Relaxed structures: MgCu2SiS2Se2

In MgCu2SiS2Se2, one Si atom in 4 was replaced by Ga, In or Sb. All runs used one cell of 32 atoms, in which the atoms and the lattice relaxed.

MgCu2SiS2Se2 (Fmm2), relaxed in r2SCAN:
{"group": "Fmm2", "cell": {"a": 7.813, "b": 7.833, "c": 10.544}, "sites": [["Cu", "8b", 0.25, 0.25, 0.4994], ["Mg", "4a", 0, 0, 0.2227], ["S", "8d", 0.2214, 0, 0.6095], ["Se", "8c", 0, 0.2318, 0.8634], ["Si", "4a", 0, 0, 0.7322]]}

Ga substituting for Si in MgCu2SiS2Se2 (Fmm2), 1 in 4, relaxed in r2SCAN:
{"group": "Imm2", "cell": {"a": 7.757, "b": 15.713, "c": 10.697}, "sites": [["Cu", "8e", 0.2469, 0.3762, 0.504], ["Cu", "8e", 0.25, 0.3733, 0.9992], ["Ga", "2a", 0, 0, 0.7668], ["Mg", "2a", 0, 0, 0.2744], ["Mg", "2b", 0, 0.5, 0.2786], ["Mg", "4d", 0, 0.2476, 0.7741], ["S", "4c", 0.2225, 0.5, 0.891], ["S", "4c", 0.2337, 0, 0.8964], ["S", "8e", 0.2223, 0.2524, 0.389], ["Se", "4d", 0, 0.1205, 0.6293], ["Se", "4d", 0, 0.1353, 0.137], ["Se", "4d", 0, 0.3664, 0.1348], ["Se", "4d", 0, 0.3834, 0.6421], ["Si", "2b", 0, 0.5, 0.7694], ["Si", "4d", 0, 0.2512, 0.2674]]}

Ga substituting for Si in MgCu2SiS2Se2 (Fmm2), 1 in 4, relaxed in PBEsol:
{"group": "Imm2", "cell": {"a": 7.739, "b": 15.618, "c": 10.592}, "sites": [["Cu", "8e", 0.2469, 0.1241, 0.4961], ["Cu", "8e", 0.2497, 0.1268, 0.0022], ["Ga", "2b", 0, 0.5, 0.2339], ["Mg", "2a", 0, 0, 0.7198], ["Mg", "2b", 0, 0.5, 0.7233], ["Mg", "4d", 0, 0.2527, 0.2237], ["S", "4c", 0.2221, 0, 0.1067], ["S", "4c", 0.2327, 0.5, 0.1014], ["S", "8e", 0.2221, 0.2475, 0.6087], ["Se", "4d", 0, 0.1174, 0.36], ["Se", "4d", 0, 0.1329, 0.8677], ["Se", "4d", 0, 0.3653, 0.8652], ["Se", "4d", 0, 0.3792, 0.373], ["Si", "2a", 0, 0, 0.2311], ["Si", "4d", 0, 0.2487, 0.7331]]}

In substituting for Si in MgCu2SiS2Se2 (Fmm2), 1 in 4, relaxed in r2SCAN:
{"group": "Imm2", "cell": {"a": 7.787, "b": 15.756, "c": 10.803}, "sites": [["Cu", "8e", 0.2445, 0.3748, 0.5088], ["Cu", "8e", 0.2453, 0.3716, 0.9948], ["In", "2a", 0, 0, 0.7646], ["Mg", "2a", 0, 0, 0.2741], ["Mg", "2b", 0, 0.5, 0.279], ["Mg", "4d", 0, 0.2475, 0.7742], ["S", "4c", 0.2225, 0.5, 0.8908], ["S", "4c", 0.2467, 0, 0.9063], ["S", "8e", 0.2226, 0.2546, 0.387], ["Se", "4d", 0, 0.128, 0.6185], ["Se", "4d", 0, 0.1362, 0.1382], ["Se", "4d", 0, 0.3672, 0.134], ["Se", "4d", 0, 0.3831, 0.6465], ["Si", "2b", 0, 0.5, 0.771], ["Si", "4d", 0, 0.2526, 0.2669]]}

In substituting for Si in MgCu2SiS2Se2 (Fmm2), 1 in 4, relaxed in PBEsol:
{"group": "Imm2", "cell": {"a": 7.766, "b": 15.65, "c": 10.698}, "sites": [["Cu", "8e", 0.2446, 0.1255, 0.4912], ["Cu", "8e", 0.2454, 0.1283, 0.0067], ["In", "2b", 0, 0.5, 0.2359], ["Mg", "2a", 0, 0, 0.7203], ["Mg", "2b", 0, 0.5, 0.7238], ["Mg", "4d", 0, 0.253, 0.2233], ["S", "4c", 0.2223, 0, 0.107], ["S", "4c", 0.2458, 0.5, 0.0917], ["S", "8e", 0.2223, 0.2454, 0.6105], ["Se", "4d", 0, 0.1179, 0.3555], ["Se", "4d", 0, 0.1323, 0.8689], ["Se", "4d", 0, 0.3645, 0.864], ["Se", "4d", 0, 0.3718, 0.3835], ["Si", "2a", 0, 0, 0.2295], ["Si", "4d", 0, 0.2473, 0.7337]]}

Sb substituting for Si in MgCu2SiS2Se2 (Fmm2), 1 in 4, relaxed in r2SCAN:
{"group": "Imm2", "cell": {"a": 7.877, "b": 15.725, "c": 10.77}, "sites": [["Cu", "8e", 0.243, 0.3737, 0.51], ["Cu", "8e", 0.2469, 0.3714, 0.9922], ["Mg", "2a", 0, 0, 0.2763], ["Mg", "2b", 0, 0.5, 0.2705], ["Mg", "4d", 0, 0.2477, 0.7773], ["S", "4c", 0.2218, 0.5, 0.8902], ["S", "4c", 0.2386, 0.5, 0.4117], ["S", "8e", 0.2212, 0.2545, 0.3863], ["Sb", "2a", 0, 0, 0.773], ["Se", "4d", 0, 0.1278, 0.6161], ["Se", "4d", 0, 0.1354, 0.1381], ["Se", "4d", 0, 0.3657, 0.1313], ["Se", "4d", 0, 0.3823, 0.6478], ["Si", "2b", 0, 0.5, 0.7716], ["Si", "4d", 0, 0.2524, 0.2657]]}

Sb substituting for Si in MgCu2SiS2Se2 (Fmm2), 1 in 4, relaxed in PBEsol:
{"group": "Imm2", "cell": {"a": 7.867, "b": 15.636, "c": 10.636}, "sites": [["Cu", "8e", 0.2434, 0.3735, 0.51], ["Cu", "8e", 0.2474, 0.3719, 0.9917], ["Mg", "2a", 0, 0, 0.2783], ["Mg", "2b", 0, 0.5, 0.2691], ["Mg", "4d", 0, 0.2473, 0.7807], ["S", "4c", 0.2217, 0.5, 0.8919], ["S", "4c", 0.2377, 0.5, 0.4131], ["S", "8e", 0.2205, 0.2543, 0.3887], ["Sb", "2a", 0, 0, 0.774], ["Se", "4d", 0, 0.1279, 0.6149], ["Se", "4d", 0, 0.1346, 0.1352], ["Se", "4d", 0, 0.3656, 0.1275], ["Se", "4d", 0, 0.3812, 0.6457], ["Si", "2b", 0, 0.5, 0.7707], ["Si", "4d", 0, 0.2522, 0.2651]]}
